Relaxed structures: CaRh2Ge2

Films of CaRh2Ge2 with (100) faces were cut to different thicknesses. Each has the bulk's composition, and bare surfaces. Indices refer to the conventional cell of the ordered crystal (P4/nmm). The in-plane lattice was held at the bulk's, and all atoms relaxed.

The (100) surface of CaRh2Ge2 (P4/nmm), 4.2 Å film, relaxed in r2SCAN:
10
Lattice="4.2186 0 0 0 10.0097 0 0 0 15.0931" pbc="T T F"
Ge 0 5.01 6.507
Rh 2.109 6.257 6.483
Ge 2.109 8.714 6.464
Ca 2.109 2.465 6.652
Rh 0 9.836 6.676
Rh 2.109 0.174 8.417
Ca 0 7.544 8.441
Ge 0 1.295 8.63
Rh 0 3.753 8.61
Ge 2.109 5 8.586

The (100) surface of CaRh2Ge2 (P4/nmm), 4.2 Å film, relaxed in PBEsol:
10
Lattice="4.1862 0 0 0 10.01 0 0 0 15.0931" pbc="T T F"
Ge 2.093 8.721 6.437
Ge 0 5.03 6.516
Rh 2.093 6.272 6.5
Ca 2.093 2.433 6.678
Rh 0 9.859 6.678
Rh 2.093 0.151 8.415
Ca 0 7.577 8.415
Rh 0 3.738 8.593
Ge 2.093 4.98 8.577
Ge 0 1.289 8.656

The (100) surface of CaRh2Ge2 (P4/nmm), 6.3 Å film, relaxed in r2SCAN:
15
Lattice="4.2186 0 0 0 10.0097 0 0 0 17.1862" pbc="T T F"
Ge 0 5.056 6.453
Rh 2.109 6.293 6.457
Ge 2.109 8.741 6.462
Ca 2.109 2.497 6.638
Rh 0 9.865 6.687
Rh 2.109 0.018 8.593
Ge 0 1.3 8.593
Rh 0 3.761 8.593
Ge 2.109 5.116 8.593
Ca 0 7.5 8.593
Ca 2.109 2.497 10.548
Rh 0 9.865 10.499
Ge 0 5.056 10.734
Rh 2.109 6.293 10.729
Ge 2.109 8.741 10.725

The (100) surface of CaRh2Ge2 (P4/nmm), 6.3 Å film, relaxed in PBEsol:
15
Lattice="4.1862 0 0 0 10.01 0 0 0 17.1862" pbc="T T F"
Ge 0 5.064 6.465
Rh 2.093 6.298 6.464
Ge 2.093 8.732 6.467
Ca 2.093 2.48 6.662
Rh 0 9.87 6.702
Rh 2.093 0.02 8.593
Ge 0 1.313 8.593
Rh 0 3.759 8.593
Ge 2.093 5.118 8.593
Ca 0 7.503 8.593
Ca 2.093 2.48 10.524
Rh 0 9.87 10.484
Ge 0 5.064 10.722
Rh 2.093 6.298 10.722
Ge 2.093 8.732 10.719

The (100) surface of CaRh2Ge2 (P4/nmm), 8.4 Å film, relaxed in r2SCAN:
20
Lattice="4.2186 0 0 0 10.0097 0 0 0 19.2793" pbc="T T F"
Ge 0 5.103 6.32
Rh 2.109 6.392 6.33
Ge 2.109 8.817 6.504
Ca 2.109 2.544 6.624
Rh 0 9.929 6.752
Ge 2.109 5.163 8.441
Rh 0 3.843 8.544
Ca 0 7.468 8.537
Rh 2.109 0.066 8.643
Ge 0 1.38 8.656
Ge 2.109 8.63 10.624
Rh 0 9.944 10.636
Ca 2.109 2.542 10.742
Rh 2.109 6.166 10.736
Ge 0 4.846 10.838
Rh 2.109 0.081 12.528
Ca 0 7.465 12.656
Ge 0 1.193 12.775
Rh 0 3.618 12.95
Ge 2.109 4.906 12.96

The (100) surface of CaRh2Ge2 (P4/nmm), 8.4 Å film, relaxed in PBEsol:
20
Lattice="4.1862 0 0 0 10.01 0 0 0 19.2793" pbc="T T F"
Ge 0 5.113 6.345
Rh 2.093 6.388 6.361
Ge 2.093 8.805 6.52
Ca 2.093 2.521 6.659
Rh 0 9.938 6.772
Rh 0 3.834 8.537
Ge 2.093 5.16 8.469
Ca 0 7.472 8.546
Rh 2.093 0.068 8.649
Ge 0 1.387 8.672
Ge 2.093 8.623 10.608
Rh 0 9.942 10.631
Ca 2.093 2.538 10.734
Rh 2.093 6.176 10.742
Ge 0 4.85 10.811
Rh 2.093 0.073 12.507
Ca 0 7.489 12.62
Ge 0 1.206 12.76
Rh 0 3.622 12.918
Ge 2.093 4.897 12.935
